Relaxed structures: InCu3O2

The amount of Pb in InCu3O2 was varied, by putting it in place of one Cu atom in cells of 24 and 12 atoms. In each cell the atoms and the lattice relaxed.

InCu3O2 (R-3m), relaxed in PBEsol:
{"group": "R-3m", "cell": {"a": 5.733, "c": 9.73}, "sites": [["Cu", "9e", 0, 0.5, 0], ["In", "3a", 0, 0, 0], ["O", "6c", 0, 0, 0.2526]]}

Pb substituting for Cu in InCu3O2 (R-3m), 8.33% Pb, relaxed in PBEsol:
{"group": "C2/m", "cell": {"a": 7.861, "b": 11.795, "c": 8.488, "beta": 109.73}, "sites": [["Cu", "2c", 0, 0, 0.5], ["Cu", "4e", 0.25, 0.25, 0], ["Cu", "8j", 0.1268, 0.3718, 0.207], ["Cu", "8j", 0.1452, 0.1233, 0.2631], ["In", "4h", 0, 0.235, 0.5], ["In", "4i", 0.2217, 0, 0.9989], ["O", "4i", 0.0001, 0.5, 0.2085], ["O", "4i", 0.0156, 0, 0.2903], ["O", "8j", 0.2337, 0.2541, 0.7791], ["Pb", "2d", 0, 0.5, 0.5]]}

Pb substituting for Cu in InCu3O2 (R-3m), 16.7% Pb, relaxed in PBEsol:
12
Lattice="2.9355 -5.1342 0.1278 2.9362 5.1346 -0.1279 0.0002 3.2731 6.3266" pbc="T T T"
Cu 2.922 -0.179 0.428
Cu 1.437 2.365 0.386
Cu 4.408 2.365 0.386
O 2.923 1.525 1.037
O 2.922 4.513 1.613
Cu 1.466 -0.835 2.773
Cu 4.379 -0.835 2.773
Pb 2.922 -3.388 2.963
O 2.922 -0.548 3.847
In 2.922 1.719 3.802
In 2.921 -1.928 5.948
O 2.922 1.382 6.079
